Relaxed structures: SiBr3

Shear strain was applied to SiBr3 between [100] and [010]. The strain is the decrease of the right angle between them, in hundredths of a radian. Only the atoms relaxed in the strained cells.

SiBr3 (C2/m), relaxed in r2SCAN+D3(BJ) (VASP):
{"group": "C2/m", "cell": {"a": 6.611, "b": 11.426, "c": 7.471, "beta": 108.01}, "sites": [["Br", "4i", 0.2422, 0.5, 0.2523], ["Br", "8j", 0.2386, 0.3417, 0.7684], ["Si", "4i", 0.049, 0.5, 0.6635]]}

SiBr3 (C2/m), relaxed in rev-vdW-DF2 (VASP):
{"group": "C2/m", "cell": {"a": 6.573, "b": 11.37, "c": 7.435, "beta": 107.85}, "sites": [["Br", "4i", 0.247, 0.5, 0.2502], ["Br", "8j", 0.241, 0.3392, 0.7699], ["Si", "4i", 0.0491, 0.5, 0.6648]]}

SiBr3 (C2/m), +1.12% shear strain between [100] and [010], relaxed in r2SCAN+D3(BJ) (VASP):
{"group": "P-1", "cell": {"a": 6.568, "b": 6.611, "c": 7.47, "alpha": 71.99, "beta": 81.22, "gamma": 60.43}, "sites": [["Br", "2i", 0.0009, 0.7421, 0.7474], ["Br", "2i", 0.3147, 0.1053, 0.7692], ["Br", "2i", 0.3186, 0.5799, 0.232], ["Si", "2i", 0.0006, 0.5485, 0.3365]]}

SiBr3 (C2/m), +1.12% shear strain between [100] and [010], relaxed in rev-vdW-DF2 (VASP):
{"group": "P-1", "cell": {"a": 6.535, "b": 6.574, "c": 7.436, "alpha": 72.15, "beta": 81.3, "gamma": 60.45}, "sites": [["Br", "2i", 0.0012, 0.7465, 0.7497], ["Br", "2i", 0.32, 0.1, 0.7703], ["Br", "2i", 0.3233, 0.5804, 0.2302], ["Si", "2i", 0.0003, 0.5488, 0.3352]]}

SiBr3 (C2/m), +2.25% shear strain between [100] and [010], relaxed in r2SCAN+D3(BJ) (VASP):
{"group": "P-1", "cell": {"a": 6.536, "b": 6.611, "c": 7.47, "alpha": 71.99, "beta": 81.35, "gamma": 60.92}, "sites": [["Br", "2i", 0.0025, 0.7407, 0.7478], ["Br", "2i", 0.3134, 0.1066, 0.769], ["Br", "2i", 0.3199, 0.581, 0.2323], ["Si", "2i", 0.0007, 0.5488, 0.3365]]}

SiBr3 (C2/m), +2.25% shear strain between [100] and [010], relaxed in rev-vdW-DF2 (VASP):
{"group": "P-1", "cell": {"a": 6.503, "b": 6.574, "c": 7.436, "alpha": 72.14, "beta": 81.43, "gamma": 60.93}, "sites": [["Br", "2i", 0.0024, 0.7456, 0.75], ["Br", "2i", 0.3181, 0.1015, 0.7706], ["Br", "2i", 0.3251, 0.5807, 0.2308], ["Si", "2i", 0.0008, 0.5488, 0.3352]]}

SiBr3 (C2/m), +3.38% shear strain between [100] and [010], relaxed in r2SCAN+D3(BJ) (VASP):
{"group": "P-1", "cell": {"a": 6.504, "b": 6.612, "c": 7.471, "alpha": 71.98, "beta": 81.49, "gamma": 61.4}, "sites": [["Br", "2i", 0.003, 0.741, 0.7474], ["Br", "2i", 0.3103, 0.1089, 0.7705], ["Br", "2i", 0.3229, 0.5797, 0.2332], ["Si", "2i", 0.0018, 0.548, 0.3365]]}

SiBr3 (C2/m), +3.38% shear strain between [100] and [010], relaxed in rev-vdW-DF2 (VASP):
{"group": "P-1", "cell": {"a": 6.471, "b": 6.575, "c": 7.436, "alpha": 72.14, "beta": 81.57, "gamma": 61.42}, "sites": [["Br", "2i", 0.0029, 0.7456, 0.7497], ["Br", "2i", 0.3155, 0.1037, 0.7717], ["Br", "2i", 0.3276, 0.5801, 0.2315], ["Si", "2i", 0.0017, 0.5482, 0.3352]]}
